Trigonal Y3Sb2S from first principles

Y3Sb2S was built from Sc3Sb2S (P-3m1) by replacing Sc by Y.

We optimised the atoms and lattice with plane-wave r2SCAN, keeping the symmetry. For comparison we relaxed it with PBEsol.

Computing times, on virtual CPUs of a shared AMD EPYC server
Method | k-points | One run
r2SCAN | 11×11×4 | 37 s on 1 CPU
PBEsol | 11×11×4 | 27 s on 1 CPU
r2SCAN+SOC | 11×11×4 | 90 s on 2 CPUs
HSE06 | 9×9×3 | 51 s on 4 CPUs
HISS | 9×9×3 | 46 s on 4 CPUs
One run is the wall time to compute the 6-atom cell from scratch, at fixed geometry with those k-points, plus any analysis of its bands, orbitals and charges, which differs between methods.

The formation energy's elemental references include the S8 molecule. The plasma energy is the unscreened one, from the bands' slopes on the Fermi surface, which was sampled on a fine grid of its own, and not on the k-mesh. It is not the plasmon's energy, which is shifted by transitions between bands. Among metals that have been measured, Drude fits to optical data mostly come within 10% of such values for simple and noble metals. They are up to about 40% lower for transition metals and their compounds, and lower still for strongly correlated ones. The mean over directions is a root mean square. The resistivity is only the part that phonons cause in a perfect, ordered crystal, by the Boltzmann equation with harmonic phonons and no thermal expansion. In tests, half of 74 compounds measured 1.1 to 2 times r2SCAN's value, or 1.2 to 2.1 times PBEsol's, in part from their defects. A quarter measured more, carbides often several times as much, and a few about a third less than was computed. The mean over directions is the inverse of the mean conductivity, and is near a polycrystal's value.

The crystal is trigonal (P-3m1). Its primitive cell in extended XYZ format, in Å:
6
Lattice="4.2379 0 0 -2.1189 3.6701 0 0 0 10.3579" pbc="T T T"
S 0 0 5.179
Y 0 0 0
Y 0 2.447 3.648
Y 2.119 1.223 6.71
Sb 0 2.447 8.519
Sb 2.119 1.223 1.839

Property | Method and value
Formation energy (eV/atom) | r2SCAN gives −1.672, PBEsol gives −1.487
Volume per atom (Å³) | r2SCAN gives 26.85, PBEsol gives 25.72
Resistivity from phonons at 300 K (mean over directions), in μΩ cm | r2SCAN gives 39.9, PBEsol gives 36.8
Drude plasma energy (mean over directions), in eV | r2SCAN gives 3.36, PBEsol gives 3.35

It has no band gap in r2SCAN, and the states at the Fermi level are mainly Y d. It has none in HSE06 or HISS either.

At 0 K, r2SCAN finds no imaginary vibration in a supercell of 192 atoms.